Relaxed structures: PbGe3Si2N8

A uniaxial stress strained PbGe3Si2N8 along [010]. Positive strain is tensile. Indices refer to the conventional cell of the ordered crystal (Pm). The atoms and the rest of the lattice relaxed, so that the only stress is the imposed one.

PbGe3Si2N8 (Pm), -1.2% uniaxial strain along [010], relaxed in PBE (VASP):
{"group": "Pm", "cell": {"a": 8.015, "b": 3.07, "c": 8.167, "beta": 118.01}, "sites": [["Ge", "1a", 0.1472, 0, 0.7598], ["Ge", "1b", 0.3998, 0.5, 0.1733], ["Ge", "1b", 0.8464, 0.5, 0.2548], ["N", "1a", 0.3044, 0, 0.6494], ["N", "1a", 0.3294, 0, 0.0206], ["N", "1a", 0.6804, 0, 0.6198], ["N", "1a", 0.9902, 0, 0.3361], ["N", "1b", 0.0009, 0.5, 0.6969], ["N", "1b", 0.2918, 0.5, 0.3365], ["N", "1b", 0.6615, 0.5, 0.3279], ["N", "1b", 0.7683, 0.5, 0.0058], ["Pb", "1a", 0.5969, 0, 0.8374], ["Si", "1a", 0.2322, 0, 0.4117], ["Si", "1b", 0.7506, 0.5, 0.57]]}

PbGe3Si2N8 (Pm), -2.4% uniaxial strain along [010], relaxed in PBE (VASP):
{"group": "Pm", "cell": {"a": 8.035, "b": 3.033, "c": 8.175, "beta": 117.95}, "sites": [["Ge", "1a", 0.1471, 0, 0.7593], ["Ge", "1b", 0.4011, 0.5, 0.1735], ["Ge", "1b", 0.8462, 0.5, 0.2549], ["N", "1a", 0.304, 0, 0.649], ["N", "1a", 0.3307, 0, 0.0195], ["N", "1a", 0.6785, 0, 0.62], ["N", "1a", 0.9914, 0, 0.338], ["N", "1b", 0.2922, 0.5, 0.3356], ["N", "1b", 0.6618, 0.5, 0.3281], ["N", "1b", 0.7698, 0.5, 0.0065], ["N", "1b", 0.9997, 0.5, 0.6968], ["Pb", "1a", 0.5952, 0, 0.8374], ["Si", "1a", 0.2323, 0, 0.4116], ["Si", "1b", 0.75, 0.5, 0.5699]]}

PbGe3Si2N8 (Pm), -3.6% uniaxial strain along [010], relaxed in PBE (VASP):
{"group": "Pm", "cell": {"a": 8.055, "b": 2.996, "c": 8.184, "beta": 117.9}, "sites": [["Ge", "1a", 0.1472, 0, 0.7589], ["Ge", "1b", 0.4023, 0.5, 0.1736], ["Ge", "1b", 0.8459, 0.5, 0.255], ["N", "1a", 0.3036, 0, 0.6486], ["N", "1a", 0.332, 0, 0.0183], ["N", "1a", 0.6767, 0, 0.6203], ["N", "1a", 0.9926, 0, 0.3399], ["N", "1b", 0.2924, 0.5, 0.3346], ["N", "1b", 0.6621, 0.5, 0.3283], ["N", "1b", 0.7711, 0.5, 0.0072], ["N", "1b", 0.9986, 0.5, 0.6967], ["Pb", "1a", 0.5936, 0, 0.8373], ["Si", "1a", 0.2324, 0, 0.4115], ["Si", "1b", 0.7496, 0.5, 0.5699]]}

PbGe3Si2N8 (Pm), -3.6% uniaxial strain along [010], other dimensions held, relaxed in PBE (VASP):
{"group": "Pm", "cell": {"a": 7.993, "b": 2.996, "c": 8.157, "beta": 118.04}, "sites": [["Ge", "1a", 0.1459, 0, 0.7575], ["Ge", "1b", 0.4, 0.5, 0.1717], ["Ge", "1b", 0.8472, 0.5, 0.2563], ["N", "1a", 0.3054, 0, 0.65], ["N", "1a", 0.3302, 0, 0.017], ["N", "1a", 0.6731, 0, 0.618], ["N", "1a", 0.9935, 0, 0.3433], ["N", "1b", 0.2919, 0.5, 0.3339], ["N", "1b", 0.6606, 0.5, 0.3267], ["N", "1b", 0.7772, 0.5, 0.0088], ["N", "1b", 0.9971, 0.5, 0.6962], ["Pb", "1a", 0.5965, 0, 0.8399], ["Si", "1a", 0.2344, 0, 0.4127], ["Si", "1b", 0.7469, 0.5, 0.5682]]}
